B6As5Sb (Cm)

This crystal was derived from B6P5Sb (Cm; itself made from BP by substitution) by replacing P by As.

Method
We optimised the atoms and lattice with plane-wave PBEsol in VASP, keeping the symmetry. We then ran the hybrid HSE06 (VASP) and r2SCAN (GPAW) on the result. For comparison we relaxed it with the machine-learned potential PET-OMAD-S.

Computing times, on virtual CPUs of a shared Intel Xeon server
Method | k-points | One run
PBEsol (VASP) | 8×5×8 | not given
r2SCAN (GPAW) | 8×5×8 | 24 min on 8 CPUs
mTASK (VASP) | 8×5×8 | not given
CAM-B3LYP (VASP) | 5×3×5 | not given
HSE06 (VASP) | 5×3×5 | not given
PET-OMAD-S | n/a | under 1 s on 1 CPU
One run is the wall time to compute the 12-atom cell from scratch, at fixed geometry with those k-points, plus any analysis of its bands, orbitals and charges, which differs between methods.

Spin-orbit coupling is left out of the properties listed below, though the crystal holds Sb.

Structure
The crystal is monoclinic (Cm). Its primitive cell in extended XYZ format, in Å:
12
Lattice="0 3.4334 0 -1.9822 0 5.6135 8.9232 -1.7167 0.0011" pbc="T T T"
B -1.978 0 5.609
B 7.815 0 2.77
B 2.387 1.717 1.801
B 5.636 1.717 0.929
B 1.369 0 4.8
B 4.606 0 3.747
As 2.001 0 0.701
As 4.322 1.717 2.562
As 7.572 1.717 1.614
As 3.321 0 5.405
As 6.577 0 4.445
Sb 0.991 1.717 3.514

Properties
Property | Method and value
Band gap (eV) | PBEsol gives 0.78, HSE06 gives 1.51, r2SCAN gives 1.04
Formation energy (eV/atom) | PBEsol gives 0.075, PET-OMAD-S gives 0.073
Volume per atom (Å³) | PBEsol gives 14.33, PET-OMAD-S gives 14.30
Bulk modulus (GPa) | PET-OMAD-S gives 127
Harmonic-mean hole mass (m_e) | PBEsol gives 0.24

In PBEsol the gap is indirect; the valence edge is mainly B p and As p. CAM-B3LYP typically makes a semiconductor's gap 2.5 eV too wide. The hybrid CAM-B3LYP in the program VASP disagrees on the band gap, giving 4.47 eV.

Stability
At 0 K, PET-OMAD-S finds no imaginary vibration in a supercell of 24 atoms. In PBEsol it is unstable against its elements.